Crystal record: ReFe4Co4Ni (P4mm)

This crystal was derived from MnFe4Pt4Ni (P4mm; itself made from FePt by substitution) by replacing Pt by Co, then replacing Mn by Re.

We optimised the atoms and lattice with plane-wave PBEsol in VASP, keeping the symmetry. We then ran r2SCAN (VASP) and OFR2 (VASP) on the result. For comparison we relaxed it with the machine-learned potential SevenNet-l3i5.

Computing times, on virtual CPUs of a shared Intel Xeon server
Method | k-points | One run
PBEsol (VASP) | 12×12×2 | not given
r2SCAN (VASP) | 12×12×2 | not given
OFR2 (VASP) | 12×12×2 | not given
SevenNet-l3i5 | n/a | under 1 s on 1 CPU
PBEsol+DMFT (w2dynamics) | 14×14×2 | 31 min on 16 CPUs
One run is the wall time to compute the 10-atom cell from scratch, at fixed geometry with those k-points, plus any analysis of its bands, orbitals and charges, which differs between methods. DMFT's k-points and times are for primitive cells, which can have fewer atoms, and one run covers its bands and all the iterations of its loop.

The cell's proportions changed by 24% as it relaxed. Optical values are for the mean permittivity over polarisations, from direct transitions, broadened by 0.1 eV or more, and lack excitons, local fields and phonons. They have a k-mesh of their own (16×16×4), which can leave them a few per cent off. Free electrons have Gaussian fillings of 0.2 eV here, and an assumed damping of 0.1 eV. In tests on known metals, the reflectance of orange or red light was typically 5 points off, but up to 30 in coloured ones such as copper and gold. In tests on known crystals, the index and extinction at 193 nm were typically 0.1 off, and at times 0.6. OFR2 is an orbital-free form of r2SCAN, made for metals, which takes the density's Laplacian in place of the kinetic energy density. The spins were started parallel, and another order may lie lower.

The crystal is tetragonal (P4mm). Its primitive cell in extended XYZ format, in Å:
10
Lattice="1.901 0 1.901 1.901 0 -1.901 0 15.4922 0" pbc="T T T"
Re 0 15.431 0
Fe 0 3.311 0
Fe 0 6.281 0
Fe 0 9.245 0
Fe 0 12.201 0
Ni 1.901 1.7 0
Co 1.901 4.827 0
Co 1.901 7.76 0
Co 1.901 10.725 0
Co 1.901 13.727 0

Formation energy (eV/atom): PBEsol gives 0.032, SevenNet-l3i5 gives −0.009
Spin moment per atom (μB): PBEsol gives 1.72, r2SCAN gives 1.94, OFR2 gives 1.81
Volume per atom (Å³): PBEsol gives 11.20, SevenNet-l3i5 gives 11.28
Reflectance at 589 nm (%): PBEsol gives 63.7, r2SCAN gives 58.8
Refractive index at 589 nm: PBEsol gives 3.56, r2SCAN gives 3.32
Extinction coefficient at 193 nm: PBEsol gives 1.89, r2SCAN gives 1.85
Bulk modulus (GPa): SevenNet-l3i5 gives 234

It has no band gap in PBEsol, and the states at the Fermi level are mainly Fe d and Co d. In GPAW, PBEsol gives a refractive index at 589 nm of 3.14 and an extinction coefficient at 193 nm of 1.62. Dynamical mean-field theory (PBEsol+DMFT in w2dynamics; U = 7.3 eV and J = 0.88 eV on Co d; U = 6.6 eV and J = 0.82 eV on Fe d; U = 8.5 eV and J = 0.93 eV on Ni d) describes the paramagnet at 600 K. Such results depend on U and J. The paramagnet is a bad metal, in which d electrons of Fe scatter too strongly to form quasiparticles, so it has no mass enhancement. It has unscreened d moments of up to 2.3 μB.

At 0 K, SevenNet-l3i5 finds no imaginary vibration at the zone centre. In PBEsol it is unstable against its elements.